Relaxed structures: Ti2CuAl

In Ti2CuAl, every Ti atom was replaced by V or Hf. Each began in the structure of Ti2CuAl, and the atoms and the lattice relaxed within its symmetry.

Ti2CuAl (P3m1), relaxed in PBEsol (GPAW):
{"group": "P3m1", "cell": {"a": 2.833, "c": 8.702}, "sites": [["Al", "1b", "1/3", "2/3", 0.1396], ["Cu", "1c", "2/3", "1/3", 0.367], ["Ti", "1b", "1/3", "2/3", 0.6182], ["Ti", "1c", "2/3", "1/3", 0.8751]]}

V2CuAl (P3m1), unstable to distortion according to a learned potential, relaxed in PBEsol (GPAW):
{"group": "P3m1", "cell": {"a": 2.648, "c": 8.745}, "sites": [["Al", "1b", "1/3", "2/3", 0.1327], ["Cu", "1c", "2/3", "1/3", 0.3707], ["V", "1b", "1/3", "2/3", 0.6177], ["V", "1c", "2/3", "1/3", 0.8788]]}

V2CuAl (P3m1), unstable to distortion according to a learned potential, relaxed in r2SCAN (VASP):
{"group": "P3m1", "cell": {"a": 2.652, "c": 8.785}, "sites": [["Al", "1b", "1/3", "2/3", 0.1333], ["Cu", "1c", "2/3", "1/3", 0.3695], ["V", "1b", "1/3", "2/3", 0.6173], ["V", "1c", "2/3", "1/3", 0.8799]]}

Hf2CuAl (P3m1), relaxed in PBEsol (GPAW):
{"group": "P3m1", "cell": {"a": 3.063, "c": 8.892}, "sites": [["Al", "1b", "1/3", "2/3", 0.152], ["Cu", "1c", "2/3", "1/3", 0.3581], ["Hf", "1b", "1/3", "2/3", 0.6058], ["Hf", "1c", "2/3", "1/3", 0.8841]]}

Hf2CuAl (P3m1), relaxed in r2SCAN (VASP):
{"group": "P3m1", "cell": {"a": 3.073, "c": 8.954}, "sites": [["Al", "1b", "1/3", "2/3", 0.1519], ["Cu", "1c", "2/3", "1/3", 0.3576], ["Hf", "1b", "1/3", "2/3", 0.6065], ["Hf", "1c", "2/3", "1/3", 0.884]]}

Hf2CuAl (P3m1), held on the lattice of Ti2CuAl, relaxed in PBE (Quantum ESPRESSO):
{"group": "P3m1", "cell": {"a": 2.874, "c": 8.78}, "sites": [["Al", "1b", "1/3", "2/3", 0.1504], ["Cu", "1c", "2/3", "1/3", 0.3561], ["Hf", "1b", "1/3", "2/3", 0.6053], ["Hf", "1c", "2/3", "1/3", 0.8882]]}

Hf2CuAl (P3m1), held on the lattice of Ti2CuAl, relaxed in PBEsol (GPAW):
{"group": "P3m1", "cell": {"a": 2.834, "c": 8.697}, "sites": [["Al", "1b", "1/3", "2/3", 0.1508], ["Cu", "1c", "2/3", "1/3", 0.3564], ["Hf", "1b", "1/3", "2/3", 0.6042], ["Hf", "1c", "2/3", "1/3", 0.8887]]}

Hf2CuAl (P3m1), held on the lattice of Ti2CuAl, relaxed in r2SCAN (VASP):
{"group": "P3m1", "cell": {"a": 2.856, "c": 8.734}, "sites": [["Al", "1b", "1/3", "2/3", 0.1509], ["Cu", "1c", "2/3", "1/3", 0.3564], ["Hf", "1b", "1/3", "2/3", 0.6053], ["Hf", "1c", "2/3", "1/3", 0.8874]]}
